Au4Zn3Cd (R-3m)

This crystal was modelled from AuCd (R-3m; itself made from Au by substitution) by replacing 75% of the Cd by Zn in an ordered pattern.

Method
VASP relaxed the cell in PBEsol, with PBE PAW potentials (Zn, Cd, Au), a 450 eV cutoff, Gaussian smearing of 0.1 eV. A copy was also relaxed with the machine-learned potential PET-MAD-S 1.6.

Computing times, on virtual CPUs of a shared server
Method | k-points | One run
PBEsol (VASP) | 8×8×8 | 3.6 min on 1 CPU
PET-MAD-S 1.6 | n/a | under 1 s on 1 CPU
One run is the wall time to compute the 8-atom cell from scratch, at fixed geometry with those k-points, plus any analysis of its bands, orbitals and charges, which differs between methods.

The density of states is a broadened average over interpolated bands, and can be 20% or more from the value at the Fermi level itself.

Properties
Property | PBEsol | PET-MAD-S 1.6
Formation energy (eV/atom) | −0.106 | −0.102
Volume per atom (Å³) | 16.32 | 16.89
Density of states within 0.4 eV of E_F (states/eV per atom) | 0.30 | n/a

It has no band gap in PBEsol.

Stability
At 0 K, local-orbital AM05 in the program SIESTA finds a vibration that is very soft or unstable. Its PBEsol energy of mixing from AuCd and AuZn in the R-3m structure is +24 meV/atom.

Structure
data_Au4Zn3Cd
_symmetry_space_group_name_H-M 'R-3m'
_symmetry_Int_Tables_number 166
_cell_length_a 5.827
_cell_length_b 5.827
_cell_length_c 13.321
_cell_angle_alpha 90
_cell_angle_beta 90
_cell_angle_gamma 120
loop_
_atom_site_label
_atom_site_fract_x
_atom_site_fract_y
_atom_site_fract_z
Zn1 0 0.5 0.5
Cd1 0 0 0.5
Au1 0 0.5 0
Au2 0 0 0